Relaxed structures: Rb2SnCl6

In Rb2SnCl6, every Sn atom was replaced by Ti, Se or W. Each began in the structure of Rb2SnCl6, and the atoms and the lattice relaxed within its symmetry.

Rb2SnCl6 (Fm-3m), relaxed in TM (VASP):
{"group": "Fm-3m", "cell": {"a": 9.969}, "sites": [["Cl", "24e", 0, 0, 0.2453], ["Rb", "8c", 0.25, 0.25, 0.25], ["Sn", "4a", 0, 0, 0]]}

Rb2SnCl6 (Fm-3m), relaxed in vdW-DF-cx (SIESTA):
{"group": "Fm-3m", "cell": {"a": 10.104}, "sites": [["Cl", "24e", 0, 0, 0.2459], ["Rb", "8c", 0.25, 0.25, 0.25], ["Sn", "4a", 0, 0, 0]]}

Rb2TiCl6 (Fm-3m), relaxed in vdW-DF-cx (SIESTA):
{"group": "Fm-3m", "cell": {"a": 9.877}, "sites": [["Cl", "24e", 0, 0, 0.2381], ["Rb", "8c", 0.25, 0.25, 0.25], ["Ti", "4a", 0, 0, 0]]}

Rb2SeCl6 (Fm-3m), relaxed in r2SCAN (VASP):
{"group": "Fm-3m", "cell": {"a": 10.054}, "sites": [["Cl", "24e", 0, 0, 0.2402], ["Rb", "8c", 0.25, 0.25, 0.25], ["Se", "4a", 0, 0, 0]]}

Rb2SeCl6 (Fm-3m), relaxed in TM (VASP):
{"group": "Fm-3m", "cell": {"a": 9.883}, "sites": [["Cl", "24e", 0, 0, 0.2436], ["Rb", "8c", 0.25, 0.25, 0.25], ["Se", "4a", 0, 0, 0]]}

Rb2SeCl6 (Fm-3m), relaxed in vdW-DF-cx (SIESTA):
{"group": "Fm-3m", "cell": {"a": 9.988}, "sites": [["Cl", "24e", 0, 0, 0.2466], ["Rb", "8c", 0.25, 0.25, 0.25], ["Se", "4a", 0, 0, 0]]}

Rb2WCl6 (Fm-3m), relaxed in r2SCAN (VASP):
{"group": "Fm-3m", "cell": {"a": 9.953}, "sites": [["Cl", "24e", 0, 0, 0.2385], ["Rb", "8c", 0.25, 0.25, 0.25], ["W", "4a", 0, 0, 0]]}

Rb2WCl6 (Fm-3m), relaxed in TM (VASP):
{"group": "Fm-3m", "cell": {"a": 9.789}, "sites": [["Cl", "24e", 0, 0, 0.2424], ["Rb", "8c", 0.25, 0.25, 0.25], ["W", "4a", 0, 0, 0]]}

Rb2WCl6 (Fm-3m), relaxed in vdW-DF-cx (SIESTA):
{"group": "Fm-3m", "cell": {"a": 9.82}, "sites": [["Cl", "24e", 0, 0, 0.2419], ["Rb", "8c", 0.25, 0.25, 0.25], ["W", "4a", 0, 0, 0]]}

Rb2SeCl6 (Fm-3m), held on the lattice of Rb2SnCl6, relaxed in r2SCAN (VASP):
{"group": "Fm-3m", "cell": {"a": 10.156}, "sites": [["Cl", "24e", 0, 0, 0.2381], ["Rb", "8c", 0.25, 0.25, 0.25], ["Se", "4a", 0, 0, 0]]}

Rb2SeCl6 (Fm-3m), held on the lattice of Rb2SnCl6, relaxed in PBEsol (VASP):
{"group": "Fm-3m", "cell": {"a": 10.089}, "sites": [["Cl", "24e", 0, 0, 0.2386], ["Rb", "8c", 0.25, 0.25, 0.25], ["Se", "4a", 0, 0, 0]]}

Rb2SeCl6 (Fm-3m), held on the lattice of Rb2SnCl6, relaxed in TM (VASP):
{"group": "Fm-3m", "cell": {"a": 9.97}, "sites": [["Cl", "24e", 0, 0, 0.2419], ["Rb", "8c", 0.25, 0.25, 0.25], ["Se", "4a", 0, 0, 0]]}

Rb2SeCl6 (Fm-3m), held on the lattice of Rb2SnCl6, relaxed in vdW-DF-cx (SIESTA):
{"group": "Fm-3m", "cell": {"a": 10.103}, "sites": [["Cl", "24e", 0, 0, 0.2442], ["Rb", "8c", 0.25, 0.25, 0.25], ["Se", "4a", 0, 0, 0]]}
